Relaxed structures: Pb4SnS5

Films of Pb4SnS5 were cut with (100) or (110) faces. Each has the bulk's composition, and bare surfaces. Indices refer to the conventional cell of the ordered crystal (C2/m). On the cubic axes of the simpler crystal in which Sn and Pb aren't told apart, (100) is of the type {211} and (110) is of the type {321}. The in-plane lattice was held at the bulk's, and all atoms relaxed.

The (100) surface of Pb4SnS5 (C2/m), 12.0 Å film, relaxed in HSE06:
20
Lattice="10.2872 0 0 0 4.1994 0 0 0 23.7576" pbc="T T F"
S 5.023 0 6.445
Pb 10.051 0 6.591
S 1.27 2.1 7.324
Pb 6.528 2.1 7.318
Sn 3.546 0 8.526
S 8.632 0 8.951
S 5.014 2.1 9.616
Pb 10.281 2.1 10.018
Pb 6.942 0 11.26
S 1.837 0 11.481
S 8.447 2.1 12.277
Pb 3.342 2.1 12.497
Pb 0.003 0 13.74
S 5.27 0 14.141
S 1.653 2.1 14.807
Sn 6.738 2.1 15.232
Pb 3.756 0 16.439
S 9.014 0 16.433
Pb 0.234 2.1 17.166
S 5.261 2.1 17.312

The (100) surface of Pb4SnS5 (C2/m), 12.0 Å film, relaxed in PBEsol:
20
Lattice="10.1651 0 0 0 4.1499 0 0 0 23.7576" pbc="T T F"
S 4.986 0 6.579
Pb 10.086 0 6.765
Pb 6.513 2.075 7.455
S 1.458 2.075 7.582
Sn 3.49 0 8.665
S 8.518 0 8.983
S 5.008 2.075 9.817
Pb 10.157 2.075 10.135
S 1.834 0 11.35
Pb 6.796 0 11.306
S 8.329 2.075 12.408
Pb 3.367 2.075 12.452
Pb 0.005 0 13.623
S 5.154 0 13.94
S 1.644 2.075 14.775
Sn 6.672 2.075 15.093
S 8.705 0 16.176
Pb 3.65 0 16.302
Pb 0.077 2.075 16.993
S 5.176 2.075 17.178

The (100) surface of Pb4SnS5 (C2/m), 12.0 Å film, relaxed in r2SCAN:
20
Lattice="10.2952 0 0 0 4.2026 0 0 0 23.7576" pbc="T T F"
S 5.021 0 6.448
Pb 10.045 0 6.587
S 1.275 2.101 7.319
Pb 6.544 2.101 7.318
Sn 3.541 0 8.53
S 8.629 0 8.954
S 5.016 2.101 9.625
Pb 0.001 2.101 10.019
Pb 6.93 0 11.27
S 1.838 0 11.477
S 8.454 2.101 12.281
Pb 3.362 2.101 12.487
Pb 10.291 0 13.738
S 5.276 0 14.132
S 1.663 2.101 14.804
Sn 6.751 2.101 15.228
Pb 3.748 0 16.439
S 9.017 0 16.439
Pb 0.247 2.101 17.171
S 5.271 2.101 17.31

The (110) surface of Pb4SnS5 (C2/m), 7.8 Å film, relaxed in HSE06:
20
Lattice="7.2737 0.0005 0 -2.4251 9.0723 0 0 0 20.0881" pbc="T T F"
S 1.974 0.942 6.646
Pb 4.174 5.517 6.606
S 5.382 3.308 7.078
Pb 0.788 7.784 7.525
Sn 7.115 0.427 7.892
S 1.967 4.888 8.116
S -1.654 7.015 8.523
Pb 3.195 2.409 8.642
Pb -0.45 4.184 9.338
S 1.866 8.702 9.963
S 0.557 1.666 10.125
Pb 2.874 6.185 10.75
Pb -0.772 7.96 11.446
S 4.077 3.353 11.565
S 0.456 5.481 11.972
Sn 5.007 0.87 12.196
Pb 1.635 2.585 12.563
S 4.316 7.062 13.01
S 2.874 0.354 13.442
Pb 5.523 4.852 13.482

The (110) surface of Pb4SnS5 (C2/m), 7.8 Å film, relaxed in PBEsol:
20
Lattice="7.1876 0.0002 0 -2.3968 8.9651 0 0 0 20.0881" pbc="T T F"
S 1.842 0.918 6.674
Pb 4.158 5.341 6.697
S 5.352 3.078 7.213
Pb 0.665 7.628 7.53
Sn 6.876 0.495 7.949
S 1.894 4.829 8.111
Pb 3.085 2.308 8.699
S -1.724 6.85 8.65
Pb -0.501 4.137 9.474
S 1.876 8.645 9.858
S 0.518 1.6 10.231
Pb 2.895 6.109 10.614
S 4.119 3.395 11.438
Pb -0.69 7.938 11.389
S 0.501 5.417 11.977
Sn 5.103 0.785 12.139
Pb 1.73 2.618 12.558
S 4.23 7.167 12.876
S 2.949 0.363 13.414
Pb 5.423 4.905 13.391

The (110) surface of Pb4SnS5 (C2/m), 7.8 Å film, relaxed in r2SCAN:
20
Lattice="7.2792 0.0006 0 -2.4268 9.0793 0 0 0 20.0881" pbc="T T F"
S 1.966 0.941 6.636
Pb 4.168 5.548 6.611
S 5.387 3.329 7.062
Pb 0.79 7.785 7.532
Sn 7.11 0.425 7.888
S 1.954 4.889 8.116
S -1.666 7.026 8.548
Pb 3.205 2.41 8.628
Pb -0.467 4.184 9.35
S 1.869 8.715 9.967
S 0.556 1.662 10.121
Pb 2.892 6.193 10.738
S 4.092 3.351 11.54
Pb -0.78 7.967 11.46
S 0.471 5.488 11.972
Sn 5.022 0.872 12.2
Pb 1.635 2.592 12.556
S 4.318 7.048 13.026
S 2.886 0.356 13.452
Pb 5.537 4.829 13.477
